Relaxed structures: HfSiO4

Biaxial strain was applied to HfSiO4 in the (001) plane. Positive strain is tensile. The atoms and the rest of the lattice relaxed, so that the only stress is the imposed one.

HfSiO4 (I41/amd), relaxed in HSE06 (VASP):
{"group": "I4_1/amd", "origin": 2, "cell": {"a": 6.56, "c": 5.947}, "sites": [["Hf", "4b", 0, 0.25, 0.375], ["O", "16h", 0, 0.0654, 0.6937], ["Si", "4a", 0, 0.25, 0.875]]}

HfSiO4 (I41/amd), relaxed in r2SCAN-L (VASP):
{"group": "I4_1/amd", "origin": 2, "cell": {"a": 6.567, "c": 5.973}, "sites": [["Hf", "4b", 0, 0.25, 0.375], ["O", "16h", 0, 0.0651, 0.6939], ["Si", "4a", 0, 0.25, 0.875]]}

HfSiO4 (I41/amd), -1% biaxial strain in the (001) plane, relaxed in HSE06 (VASP):
{"group": "I4_1/amd", "origin": 2, "cell": {"a": 6.494, "c": 5.985}, "sites": [["Hf", "4b", 0, 0.25, 0.375], ["O", "16h", 0, 0.0646, 0.6944], ["Si", "4a", 0, 0.25, 0.875]]}

HfSiO4 (I41/amd), -1% biaxial strain in the (001) plane, relaxed in PBEsol (Quantum ESPRESSO):
{"group": "I4_1/amd", "origin": 2, "cell": {"a": 6.515, "c": 6.004}, "sites": [["Hf", "4b", 0, 0.25, 0.375], ["O", "16h", 0, 0.0645, 0.6936], ["Si", "4a", 0, 0.25, 0.875]]}

HfSiO4 (I41/amd), -1% biaxial strain in the (001) plane, relaxed in r2SCAN (VASP):
{"group": "I4_1/amd", "origin": 2, "cell": {"a": 6.49, "c": 6.005}, "sites": [["Hf", "4b", 0, 0.25, 0.375], ["O", "16h", 0, 0.0641, 0.6949], ["Si", "4a", 0, 0.25, 0.875]]}

HfSiO4 (I41/amd), -1% biaxial strain in the (001) plane, relaxed in r2SCAN-L (VASP):
{"group": "I4_1/amd", "origin": 2, "cell": {"a": 6.501, "c": 6.012}, "sites": [["Hf", "4b", 0, 0.25, 0.375], ["O", "16h", 0, 0.0644, 0.6945], ["Si", "4a", 0, 0.25, 0.875]]}

HfSiO4 (I41/amd), -0.5% biaxial strain in the (001) plane, relaxed in HSE06 (VASP):
{"group": "I4_1/amd", "origin": 2, "cell": {"a": 6.527, "c": 5.965}, "sites": [["Hf", "4b", 0, 0.25, 0.375], ["O", "16h", 0, 0.065, 0.6941], ["Si", "4a", 0, 0.25, 0.875]]}

HfSiO4 (I41/amd), -0.5% biaxial strain in the (001) plane, relaxed in PBEsol (Quantum ESPRESSO):
{"group": "I4_1/amd", "origin": 2, "cell": {"a": 6.548, "c": 5.985}, "sites": [["Hf", "4b", 0, 0.25, 0.375], ["O", "16h", 0, 0.0648, 0.6933], ["Si", "4a", 0, 0.25, 0.875]]}

HfSiO4 (I41/amd), -0.5% biaxial strain in the (001) plane, relaxed in r2SCAN (VASP):
{"group": "I4_1/amd", "origin": 2, "cell": {"a": 6.523, "c": 5.985}, "sites": [["Hf", "4b", 0, 0.25, 0.375], ["O", "16h", 0, 0.0645, 0.6946], ["Si", "4a", 0, 0.25, 0.875]]}

HfSiO4 (I41/amd), -0.5% biaxial strain in the (001) plane, relaxed in r2SCAN-L (VASP):
{"group": "I4_1/amd", "origin": 2, "cell": {"a": 6.534, "c": 5.992}, "sites": [["Hf", "4b", 0, 0.25, 0.375], ["O", "16h", 0, 0.0648, 0.6942], ["Si", "4a", 0, 0.25, 0.875]]}

HfSiO4 (I41/amd), +0.5% biaxial strain in the (001) plane, relaxed in HSE06 (VASP):
{"group": "I4_1/amd", "origin": 2, "cell": {"a": 6.592, "c": 5.929}, "sites": [["Hf", "4b", 0, 0.25, 0.375], ["O", "16h", 0, 0.0658, 0.6934], ["Si", "4a", 0, 0.25, 0.875]]}

HfSiO4 (I41/amd), +0.5% biaxial strain in the (001) plane, relaxed in PBEsol (Quantum ESPRESSO):
{"group": "I4_1/amd", "origin": 2, "cell": {"a": 6.614, "c": 5.947}, "sites": [["Hf", "4b", 0, 0.25, 0.375], ["O", "16h", 0, 0.0655, 0.6928], ["Si", "4a", 0, 0.25, 0.875]]}

HfSiO4 (I41/amd), +0.5% biaxial strain in the (001) plane, relaxed in r2SCAN (VASP):
{"group": "I4_1/amd", "origin": 2, "cell": {"a": 6.589, "c": 5.947}, "sites": [["Hf", "4b", 0, 0.25, 0.375], ["O", "16h", 0, 0.0652, 0.694], ["Si", "4a", 0, 0.25, 0.875]]}

HfSiO4 (I41/amd), +0.5% biaxial strain in the (001) plane, relaxed in r2SCAN-L (VASP):
{"group": "I4_1/amd", "origin": 2, "cell": {"a": 6.6, "c": 5.955}, "sites": [["Hf", "4b", 0, 0.25, 0.375], ["O", "16h", 0, 0.0655, 0.6936], ["Si", "4a", 0, 0.25, 0.875]]}

HfSiO4 (I41/amd), +1% biaxial strain in the (001) plane, relaxed in HSE06 (VASP):
{"group": "I4_1/amd", "origin": 2, "cell": {"a": 6.625, "c": 5.912}, "sites": [["Hf", "4b", 0, 0.25, 0.375], ["O", "16h", 0, 0.0662, 0.6931], ["Si", "4a", 0, 0.25, 0.875]]}

HfSiO4 (I41/amd), +1% biaxial strain in the (001) plane, relaxed in PBEsol (Quantum ESPRESSO):
{"group": "I4_1/amd", "origin": 2, "cell": {"a": 6.647, "c": 5.93}, "sites": [["Hf", "4b", 0, 0.25, 0.375], ["O", "16h", 0, 0.0659, 0.6925], ["Si", "4a", 0, 0.25, 0.875]]}

HfSiO4 (I41/amd), +1% biaxial strain in the (001) plane, relaxed in r2SCAN (VASP):
{"group": "I4_1/amd", "origin": 2, "cell": {"a": 6.621, "c": 5.93}, "sites": [["Hf", "4b", 0, 0.25, 0.375], ["O", "16h", 0, 0.0656, 0.6936], ["Si", "4a", 0, 0.25, 0.875]]}

HfSiO4 (I41/amd), +1% biaxial strain in the (001) plane, relaxed in r2SCAN-L (VASP):
{"group": "I4_1/amd", "origin": 2, "cell": {"a": 6.633, "c": 5.937}, "sites": [["Hf", "4b", 0, 0.25, 0.375], ["O", "16h", 0, 0.0659, 0.6933], ["Si", "4a", 0, 0.25, 0.875]]}

HfSiO4 (I41/amd), +1% biaxial strain in the (001) plane, other dimensions held, relaxed in HSE06 (VASP):
{"group": "I4_1/amd", "origin": 2, "cell": {"a": 6.625, "c": 5.947}, "sites": [["Hf", "4b", 0, 0.25, 0.375], ["O", "16h", 0, 0.0663, 0.6932], ["Si", "4a", 0, 0.25, 0.875]]}

HfSiO4 (I41/amd), +1% biaxial strain in the (001) plane, other dimensions held, relaxed in PBEsol (Quantum ESPRESSO):
{"group": "I4_1/amd", "origin": 2, "cell": {"a": 6.647, "c": 5.965}, "sites": [["Hf", "4b", 0, 0.25, 0.375], ["O", "16h", 0, 0.066, 0.6925], ["Si", "4a", 0, 0.25, 0.875]]}

HfSiO4 (I41/amd), +1% biaxial strain in the (001) plane, other dimensions held, relaxed in r2SCAN (VASP):
{"group": "I4_1/amd", "origin": 2, "cell": {"a": 6.621, "c": 5.966}, "sites": [["Hf", "4b", 0, 0.25, 0.375], ["O", "16h", 0, 0.0657, 0.6938], ["Si", "4a", 0, 0.25, 0.875]]}

HfSiO4 (I41/amd), +1% biaxial strain in the (001) plane, other dimensions held, relaxed in r2SCAN-L (VASP):
{"group": "I4_1/amd", "origin": 2, "cell": {"a": 6.633, "c": 5.973}, "sites": [["Hf", "4b", 0, 0.25, 0.375], ["O", "16h", 0, 0.066, 0.6934], ["Si", "4a", 0, 0.25, 0.875]]}
